Relaxed structures: SnMoSe4

Sheets with different numbers of (100) layers were taken from layered SnMoSe4, stacked as in the bulk. Indices refer to the conventional cell of the ordered crystal (Cm). Each sheet stands free in vacuum, and its atoms and in-plane lattice relaxed.

A sheet of SnMoSe4 (Cm), 1 layer, relaxed in r2SCAN+rVV10:
6
Lattice="3.4474 0 0 0 6.53 0 0 0 16.3825" pbc="T T F"
Se 0 4.131 6.542
Se 1.724 1.259 6.572
Mo 0 2.215 8.201
Sn 1.724 5.505 8.201
Se 1.724 1.259 9.83
Se 0 4.131 9.86

A sheet of SnMoSe4 (Cm), 1 layer, relaxed in rVV10:
6
Lattice="3.4928 0 0 0 6.7638 0 0 0 16.3825" pbc="T T F"
Se 1.746 1.336 6.548
Se 0 4.22 6.499
Mo 0 2.318 8.201
Sn 1.746 5.733 8.201
Se 1.746 1.336 9.854
Se 0 4.22 9.903

A sheet of SnMoSe4 (Cm), 2 layers, relaxed in r2SCAN+rVV10:
12
Lattice="3.4625 0 0 0 6.5511 0 0 0 22.4059" pbc="T T F"
Se 0 4.09 6.427
Se 1.731 1.315 6.553
Sn 1.731 5.525 7.989
Mo 0 2.256 8.228
Se 1.731 1.283 9.787
Se 0 4.239 9.751
Se 0 0.081 12.659
Se 1.731 2.997 12.659
Mo 1.731 1.049 14.255
Sn 0 4.349 14.367
Se 0 0.112 15.906
Se 1.731 2.937 15.973

A sheet of SnMoSe4 (Cm), 2 layers, relaxed in rVV10:
12
Lattice="3.5168 0 0 0 6.8083 0 0 0 22.4059" pbc="T T F"
Se 0 4.222 6.407
Se 1.758 1.49 6.574
Sn 1.758 5.808 7.955
Mo 0 2.44 8.295
Se 1.758 1.419 9.843
Se 0 4.422 9.827
Se 0 0.044 12.6
Se 1.758 3.011 12.59
Mo 1.758 1.054 14.198
Sn 0 4.485 14.391
Se 0 0.109 15.889
Se 1.758 2.916 15.985

A sheet of SnMoSe4 (Cm), 4 layers, relaxed in r2SCAN+rVV10:
24
Lattice="3.475 0 0 0 6.557 0 0 0 34.4527" pbc="T T F"
Se 0 4.033 6.287
Se 1.737 1.285 6.437
Sn 1.737 5.477 7.824
Mo 0 2.222 8.121
Se 0 4.226 9.611
Se 1.737 1.249 9.659
Se 1.737 2.987 12.475
Se 0 0.18 12.573
Sn 0 4.403 14.061
Mo 1.737 1.116 14.236
Se 0 0.141 15.797
Se 1.737 3.08 15.79
Se 0 1.85 18.648
Se 1.737 5.565 18.708
Sn 1.737 3.251 20.27
Mo 0 6.508 20.352
Se 1.737 5.545 21.941
Se 0 1.89 21.959
Se 0 4.314 24.833
Se 1.737 0.687 24.854
Mo 1.737 5.285 26.42
Sn 0 2.023 26.572
Se 0 4.353 28.075
Se 1.737 0.603 28.164

A sheet of SnMoSe4 (Cm), 4 layers, relaxed in rVV10:
24
Lattice="3.5357 0 0 0 6.8165 0 0 0 34.4527" pbc="T T F"
Se 0 4.187 6.325
Se 1.768 1.482 6.521
Sn 1.768 5.773 7.846
Mo 0 2.428 8.247
Se 0 4.441 9.74
Se 1.768 1.409 9.773
Se 1.768 3.07 12.486
Se 0 0.253 12.607
Sn 0 4.615 14.073
Mo 1.768 1.209 14.309
Se 0 0.183 15.859
Se 1.768 3.162 15.883
Se 0 1.854 18.582
Se 1.768 5.809 18.661
Sn 1.768 3.39 20.221
Mo 0 6.777 20.34
Se 1.768 5.776 21.928
Se 0 1.891 21.974
Se 1.768 0.585 24.713
Se 0 4.413 24.695
Mo 1.768 5.432 26.28
Sn 0 2.038 26.527
Se 0 4.499 27.978
Se 1.768 0.46 28.101
